Crystal record: CsTlMnO2 (C2/m)

The starting structure is that of KLiZnO2 (C2/m), with Zn replaced by Mn, K replaced by Cs, and Li replaced by Tl.

VASP relaxed the atoms and the lattice in PBE+U, with PBE PAW potentials (O, Mn_pv, Cs_sv, Tl_d), a 520 eV cutoff, Gaussian smearing of 0.05 eV, U = 3.9 eV on Mn d and 3×3×3 k-points along the computed cell's own vectors. r2SCAN was run once at that geometry, with no U, from the same starting spins. The spins are collinear and spin–orbit coupling is left out, so no moment has an orbital part. An atom's moment is the part within a sphere round it, so the atoms' moments needn't add up to the cell's. In a test, such moments on V to Ni lay typically 0.2 to 0.4 μB from measured ordered moments. In a test, a search of spin orders like the one below ended with antiparallel spins for three in four known antiferromagnets, and with parallel ones for seven in eight ferromagnets.

Computing times, on virtual CPUs of a shared Intel Xeon server
Method | k-points | Work | Runs | Total CPU time
PBE+U (VASP) | 3×3×3 | 1 cell of 20 atoms, relaxed | 12 | 10 h
r2SCAN (VASP) | 3×3×3 | 1 cell of 20 atoms, fixed geometry | 1 | 64 min
A total includes any relaxation, mostly from another method's geometry, and further runs for band edges, spin states, other properties or references, whose cells and meshes can differ.

The atoms moved far, or the cell changed much in shape, as it relaxed. So its bonds may not be those of the starting structure. The PBE+U formation energy is against the pure elements, each relaxed by the same method but with no U on Mn. It includes the fitted corrections of Wang et al. (2021) that the Materials Project uses: −0.687 eV for each O and −1.668 eV for each Mn. In a test on known compounds, such values lay typically 0.05 eV per atom from measured enthalpies, and over 0.18 in one case of ten. It doesn't show whether the crystal is stable against other compounds.

Net spin moment of the 20-atom cell: PBE+U gives 0.00 μB, r2SCAN gives 0.00 μB
Formation energy: PBE+U gives −1.467 eV/atom
Volume: PBE+U gives 24.19 Å³ per atom

In PBE+U the state given has antiparallel spins that cancel, and a gap at the computed k-points. Its spins started with sizes of 5 μB on Mn. The cell was doubled to hold this order. The crystal was first relaxed from a start with parallel spins, and two other patterns of signs were then tried at that geometry. The lower lay 83 meV per atom of Mn below the first state, so it was relaxed in its turn and is the one given. The first had parallel spins, with a net moment of 20.00 μB for this cell. An order that wasn't tried may lie lower. The relaxation kept the symmetry of the atoms and their starting spins. Any distortions of under 0.02 Å were then averaged out.

The crystal is monoclinic (C2/m). Its 20-atom cell in fractional coordinates:
a, b, c = 7.282, 7.823, 9.328 Å; α, β, γ = 70.73°, 101.26°, 103.46°
O 0.6974 0.6772 0.1123
O 0.8026 0.3228 0.8877
O 0.9544 0.9908 0.827
O 0.5456 0.0092 0.173
O 0.1974 0.6772 0.1123
O 0.3026 0.3228 0.8877
O 0.4544 0.9908 0.827
O 0.0456 0.0092 0.173
Mn 0.5356 0.1901 0.9524
Mn 0.9644 0.8099 0.0476
Mn 0.0356 0.1901 0.9524
Mn 0.4644 0.8099 0.0476
Cs 0.894 0.3359 0.24
Cs 0.606 0.6641 0.76
Cs 0.394 0.3359 0.24
Cs 0.106 0.6641 0.76
Tl 0.7132 0.1793 0.6736
Tl 0.7868 0.8207 0.3264
Tl 0.2132 0.1793 0.6736
Tl 0.2868 0.8207 0.3264

Spin moments in μB, in the same order of atoms:
PBE+U: 0.00 0.00 −0.03 −0.03 0.00 0.00 0.03 0.03 4.48 4.48 −4.48 −4.48 0.00 0.00 0.00 0.00 0.00 0.00 0.00 0.00
r2SCAN: 0.00 0.00 −0.04 −0.04 0.00 0.00 0.04 0.04 4.32 4.32 −4.32 −4.32 0.00 0.00 0.00 0.00 0.00 0.00 0.00 0.00